Sr2SnTe3 (Immm)

This crystal was derived from Ca2SnTe3 (Immm) by replacing Ca by Sr.

Our DFT code relaxed the cell in PBEsol, with our DFT code's soft PAW datasets, plane waves to 420 eV, Gaussian smearing of 0.02 eV. That geometry also served for the hybrid HSE06 (our DFT code). A copy was also relaxed with the machine-learned potential PET-OMAD-S and r2SCAN (our DFT code).

Computing times, on virtual CPUs of a shared AMD EPYC server
Method | k-points | One run
PBEsol (our DFT code) | 6×6×6 | 27 s on 1 CPU
r2SCAN (our DFT code) | 6×6×6 | 41 s on 1 CPU
TASK (VASP) | 6×6×6 | not given
HSEsol (VASP) | 3×3×3 | not given
HSE06 (our DFT code) | 3×3×3 | 40 s on 1 CPU
PET-OMAD-S | n/a | under 1 s on 1 CPU
One run is the wall time to compute the 6-atom cell from scratch, at fixed geometry with those k-points, plus any analysis of its bands, orbitals and charges, which differs between methods.

Spin-orbit coupling is left out of the properties listed below, though the crystal holds Te.

Property | Method and value
Band gap (eV) | PBEsol gives 1.18, HSE06 gives 1.54, r2SCAN gives 1.39
Formation energy (eV/atom) | PBEsol gives −1.225, PET-OMAD-S gives −1.229, r2SCAN gives −1.416
Volume per atom (Å³) | PBEsol gives 34.68, PET-OMAD-S gives 34.58, r2SCAN gives 36.22
Bulk modulus (GPa) | PBEsol gives 39, PET-OMAD-S gives 37
Harmonic-mean electron mass (m_e) | PBEsol gives 0.136, r2SCAN gives 0.150
Harmonic-mean hole mass (m_e) | r2SCAN gives 0.39
Shear modulus (GPa) | PBEsol gives 21, PET-OMAD-S gives 22
Debye temperature from elasticity (K) | PBEsol gives 202, PET-OMAD-S gives 203

In PBEsol the gap is indirect; the valence edge is mainly Te p and Sn s; the conduction edge is mainly Sn p.

At 0 K, PBEsol finds it unstable, with imaginary vibration at the zone centre (down to 37i cm⁻¹).

The crystal is orthorhombic (Immm). Its primitive cell in fractional coordinates:
a, b, c = 4.606, 6.51, 8.004 Å; α, β, γ = 114°, 106.72°, 90°
Sr 0.6671 0.6671 0.3341
Sr 0.3329 0.3329 0.6659
Sn 0 0 0
Te 0 0.5 0
Te 0.3394 0.8394 0.6789
Te 0.6606 0.1606 0.3211

Sr has 6 Te at 3.26 to 3.32 Å; Sn has 6 Te at 3.20 to 3.26 Å.